Relaxed structures: Ta2NbC3

The Nb and Ta atoms of Ta2NbC3 were arranged in different patterns on the sites that they share. All patterns used one cell of 12 atoms with 6 of these sites, and the atoms and the lattice relaxed.

Ta2NbC3 (C2/m), C2/m order, relaxed in PBE (GPAW):
{"group": "C2/m", "cell": {"a": 5.482, "b": 9.496, "c": 5.484, "beta": 109.41}, "sites": [["C", "4i", 0.2477, 0.5, 0.2482], ["C", "8j", 0.2499, 0.3344, 0.7521], ["Nb", "4h", 0, 0.1675, 0.5], ["Ta", "2a", 0, 0, 0], ["Ta", "2d", 0, 0.5, 0.5], ["Ta", "4g", 0, 0.3322, 0]]}
